Relaxed structures: Nb18AlB35

A second Al atom was put on B sites at different distances from the first, in Al-doped NbB2. All runs used one cell of 54 atoms, in which the atoms and the lattice relaxed.

Nb18AlB35 (R3m), relaxed in r2SCAN:
{"group": "R3m", "cell": {"a": 9.394, "c": 19.98}, "sites": [["Al", "3a", 0, 0, 0.6949], ["B", "3a", 0, 0, 0.0277], ["B", "3a", 0, 0, 0.1955], ["B", "3a", 0, 0, 0.3615], ["B", "3a", 0, 0, 0.5287], ["B", "3a", 0, 0, 0.8594], ["B", "9b", 0.0878, 0.5439, 0.3605], ["B", "9b", 0.1107, 0.2214, 0.361], ["B", "9b", 0.1107, 0.2214, 0.1943], ["B", "9b", 0.1108, 0.2216, 0.5282], ["B", "9b", 0.1111, 0.2222, 0.0276], ["B", "9b", 0.1111, 0.2222, 0.8605], ["B", "18c", 0.0003, 0.3372, 0.6946], ["B", "18c", 0.0009, 0.3337, 0.8613], ["Nb", "9b", 0.2179, 0.4358, 0.4473], ["Nb", "9b", 0.2182, 0.4364, 0.2752], ["Nb", "9b", 0.2194, 0.1097, 0.9435], ["Nb", "9b", 0.2197, 0.1098, 0.1121], ["Nb", "9b", 0.222, 0.4441, 0.1114], ["Nb", "9b", 0.2222, 0.1111, 0.2773]]}

Nb18AlB35 (R3m), relaxed in PBEsol:
{"group": "R3m", "cell": {"a": 9.37, "c": 19.786}, "sites": [["Al", "3a", 0, 0, 0.0282], ["B", "3a", 0, 0, 0.1926], ["B", "3a", 0, 0, 0.361], ["B", "3a", 0, 0, 0.5288], ["B", "3a", 0, 0, 0.6948], ["B", "3a", 0, 0, 0.8623], ["B", "9b", 0.0879, 0.544, 0.6939], ["B", "9b", 0.1107, 0.2213, 0.6944], ["B", "9b", 0.1107, 0.2213, 0.5276], ["B", "9b", 0.1108, 0.2215, 0.8616], ["B", "9b", 0.1111, 0.2221, 0.361], ["B", "9b", 0.1111, 0.2222, 0.1938], ["B", "18c", 0.0009, 0.3338, 0.1946], ["B", "18c", 0.0037, 0.3334, 0.3612], ["Nb", "9b", 0.2178, 0.4355, 0.7805], ["Nb", "9b", 0.218, 0.4361, 0.6087], ["Nb", "9b", 0.2194, 0.1097, 0.2769], ["Nb", "9b", 0.2197, 0.1098, 0.4453], ["Nb", "9b", 0.2221, 0.111, 0.6108], ["Nb", "9b", 0.2221, 0.4442, 0.4448]]}

Nb9AlB17 (C2/m), close pair, relaxed in r2SCAN:
{"group": "C2/m", "cell": {"a": 14.43, "b": 9.501, "c": 8.626, "beta": 118.43}, "sites": [["Al", "4i", 0.0661, 0.5, 0.1338], ["B", "4i", 0.0535, 0, 0.6115], ["B", "4i", 0.1087, 0.5, 0.7259], ["B", "4i", 0.1117, 0, 0.2223], ["B", "4i", 0.2207, 0.5, 0.946], ["B", "4i", 0.2226, 0, 0.445], ["B", "8j", 0.0545, 0.3321, 0.6121], ["B", "8j", 0.0557, 0.1606, 0.1116], ["B", "8j", 0.1099, 0.1668, 0.7213], ["B", "8j", 0.1183, 0.3107, 0.2343], ["B", "8j", 0.2225, 0.166, 0.9445], ["B", "8j", 0.223, 0.3317, 0.4461], ["Nb", "4i", 0.0839, 0.5, 0.4355], ["Nb", "4i", 0.0848, 0, 0.9152], ["Nb", "4i", 0.2381, 0, 0.7437], ["Nb", "8j", 0.0832, 0.1645, 0.4192], ["Nb", "8j", 0.0864, 0.3238, 0.9148], ["Nb", "8j", 0.248, 0.3355, 0.749]]}

Nb9AlB17 (C2/m), close pair, relaxed in PBEsol:
{"group": "C2/m", "cell": {"a": 14.305, "b": 9.474, "c": 8.568, "beta": 118.07}, "sites": [["Al", "4i", 0.0659, 0.5, 0.1336], ["B", "4i", 0.0536, 0, 0.6114], ["B", "4i", 0.1084, 0.5, 0.7262], ["B", "4i", 0.1118, 0, 0.2224], ["B", "4i", 0.2205, 0.5, 0.9463], ["B", "4i", 0.2225, 0, 0.4447], ["B", "8j", 0.0545, 0.3322, 0.6122], ["B", "8j", 0.0556, 0.1608, 0.1113], ["B", "8j", 0.1099, 0.1666, 0.7212], ["B", "8j", 0.1182, 0.3108, 0.2342], ["B", "8j", 0.2226, 0.166, 0.9443], ["B", "8j", 0.2232, 0.332, 0.4464], ["Nb", "4i", 0.0845, 0, 0.9156], ["Nb", "4i", 0.0846, 0.5, 0.4359], ["Nb", "4i", 0.2383, 0, 0.7427], ["Nb", "8j", 0.0832, 0.1646, 0.419], ["Nb", "8j", 0.0864, 0.3232, 0.9149], ["Nb", "8j", 0.248, 0.3355, 0.7494]]}

Nb9AlB17 (Cm), middle pair, relaxed in r2SCAN:
{"group": "Cm", "cell": {"a": 14.439, "b": 9.436, "c": 8.647, "beta": 118.09}, "sites": [["Al", "4b", 0.1958, 0.1595, 0.3072], ["B", "2a", 0.0178, 0, 0.9525], ["B", "2a", 0.0306, 0.5, 0.474], ["B", "2a", 0.1162, 0, 0.1528], ["B", "2a", 0.1394, 0.5, 0.6954], ["B", "2a", 0.1942, 0.5, 0.3044], ["B", "2a", 0.1947, 0, 0.8091], ["B", "2a", 0.3053, 0, 0.0312], ["B", "2a", 0.3054, 0.5, 0.5275], ["B", "2a", 0.3603, 0.5, 0.137], ["B", "2a", 0.3665, 0, 0.6497], ["B", "2a", 0.4734, 0, 0.8637], ["B", "2a", 0.4735, 0.5, 0.3607], ["B", "4b", 0.0266, 0.3347, 0.9698], ["B", "4b", 0.0291, 0.1669, 0.4717], ["B", "4b", 0.1336, 0.3465, 0.1843], ["B", "4b", 0.139, 0.1678, 0.6958], ["B", "4b", 0.1957, 0.3337, 0.8057], ["B", "4b", 0.3043, 0.3328, 0.0281], ["B", "4b", 0.3173, 0.1656, 0.5525], ["B", "4b", 0.3597, 0.1662, 0.1405], ["B", "4b", 0.3625, 0.334, 0.6408], ["B", "4b", 0.4698, 0.3324, 0.8569], ["B", "4b", 0.4741, 0.1683, 0.3615], ["Nb", "2a", 0.1664, 0, 0.5221], ["Nb", "2a", 0.168, 0.5, 0.9968], ["Nb", "2a", 0.3303, 0.5, 0.833], ["Nb", "2a", 0.3496, 0, 0.3412], ["Nb", "2a", 0.4983, 0, 0.1668], ["Nb", "2a", 0.4996, 0.5, 0.6633], ["Nb", "4b", 0.0028, 0.334, 0.6689], ["Nb", "4b", 0.1643, 0.1674, 0.9881], ["Nb", "4b", 0.1666, 0.3377, 0.5066], ["Nb", "4b", 0.3335, 0.1663, 0.8382], ["Nb", "4b", 0.3379, 0.338, 0.3341], ["Nb", "4b", 0.4926, 0.3327, 0.1586]]}

Nb9AlB17 (Cm), middle pair, relaxed in PBEsol:
{"group": "Cm", "cell": {"a": 14.314, "b": 9.413, "c": 8.589, "beta": 117.76}, "sites": [["Al", "4b", 0.1375, 0.16, 0.6928], ["B", "2a", 0.0278, 0.5, 0.4725], ["B", "2a", 0.0282, 0, 0.9689], ["B", "2a", 0.1386, 0, 0.1909], ["B", "2a", 0.1388, 0.5, 0.6948], ["B", "2a", 0.1939, 0.5, 0.3044], ["B", "2a", 0.2168, 0, 0.8467], ["B", "2a", 0.3027, 0.5, 0.5259], ["B", "2a", 0.3155, 0, 0.0476], ["B", "2a", 0.3596, 0, 0.6395], ["B", "2a", 0.3601, 0.5, 0.1364], ["B", "2a", 0.4671, 0.5, 0.3508], ["B", "2a", 0.4731, 0, 0.863], ["B", "4b", 0.0161, 0.1657, 0.4477], ["B", "4b", 0.0291, 0.3328, 0.972], ["B", "4b", 0.1377, 0.3337, 0.1942], ["B", "4b", 0.1943, 0.1678, 0.3043], ["B", "4b", 0.1999, 0.3466, 0.8157], ["B", "4b", 0.3039, 0.1669, 0.5283], ["B", "4b", 0.3069, 0.3346, 0.0303], ["B", "4b", 0.3592, 0.3318, 0.6385], ["B", "4b", 0.3634, 0.1678, 0.143], ["B", "4b", 0.4708, 0.1657, 0.3594], ["B", "4b", 0.4738, 0.3337, 0.8592], ["Nb", "2a", 0.0028, 0.5, 0.1673], ["Nb", "2a", 0.1657, 0.5, 0.003], ["Nb", "2a", 0.1663, 0, 0.4779], ["Nb", "2a", 0.3337, 0, 0.3366], ["Nb", "2a", 0.335, 0.5, 0.8334], ["Nb", "2a", 0.484, 0.5, 0.6581], ["Nb", "4b", 0.1664, 0.338, 0.4931], ["Nb", "4b", 0.1695, 0.1674, 0.0121], ["Nb", "4b", 0.3307, 0.3339, 0.3312], ["Nb", "4b", 0.3408, 0.1673, 0.8418], ["Nb", "4b", 0.4953, 0.1617, 0.6655], ["Nb", "4b", 0.4998, 0.3336, 0.1619]]}

Nb9AlB17 (C2/m), far pair, relaxed in r2SCAN:
{"group": "C2/m", "cell": {"a": 14.428, "b": 9.496, "c": 8.631, "beta": 118.45}, "sites": [["Al", "4i", 0.1104, 0.5, 0.7199], ["B", "4i", 0.055, 0.5, 0.1102], ["B", "4i", 0.0556, 0, 0.6111], ["B", "4i", 0.1126, 0, 0.2206], ["B", "4i", 0.223, 0, 0.4421], ["B", "4i", 0.2325, 0.5, 0.9674], ["B", "8j", 0.0517, 0.3124, 0.6045], ["B", "8j", 0.0555, 0.1655, 0.1112], ["B", "8j", 0.1111, 0.3327, 0.2222], ["B", "8j", 0.1113, 0.1617, 0.7223], ["B", "8j", 0.2206, 0.1672, 0.9415], ["B", "8j", 0.2224, 0.333, 0.4456], ["Nb", "4i", 0.0805, 0, 0.9163], ["Nb", "4i", 0.0905, 0.5, 0.409], ["Nb", "4i", 0.25, 0, 0.7461], ["Nb", "8j", 0.0823, 0.327, 0.9221], ["Nb", "8j", 0.0849, 0.1626, 0.4146], ["Nb", "8j", 0.2453, 0.1726, 0.25]]}

Nb9AlB17 (C2/m), far pair, relaxed in PBEsol:
{"group": "C2/m", "cell": {"a": 14.307, "b": 9.47, "c": 8.573, "beta": 118.12}, "sites": [["Al", "4i", 0.1105, 0.5, 0.7203], ["B", "4i", 0.0549, 0.5, 0.1104], ["B", "4i", 0.0556, 0, 0.611], ["B", "4i", 0.1125, 0, 0.2206], ["B", "4i", 0.2231, 0, 0.4419], ["B", "4i", 0.2325, 0.5, 0.9674], ["B", "8j", 0.0518, 0.3128, 0.6047], ["B", "8j", 0.0554, 0.1654, 0.1112], ["B", "8j", 0.111, 0.3327, 0.2223], ["B", "8j", 0.1114, 0.1618, 0.7226], ["B", "8j", 0.2208, 0.1675, 0.9417], ["B", "8j", 0.2224, 0.3331, 0.4456], ["Nb", "4i", 0.0808, 0, 0.9161], ["Nb", "4i", 0.0901, 0.5, 0.4093], ["Nb", "4i", 0.2499, 0, 0.7462], ["Nb", "8j", 0.0825, 0.3268, 0.9223], ["Nb", "8j", 0.0848, 0.1627, 0.4149], ["Nb", "8j", 0.2454, 0.1728, 0.2496]]}
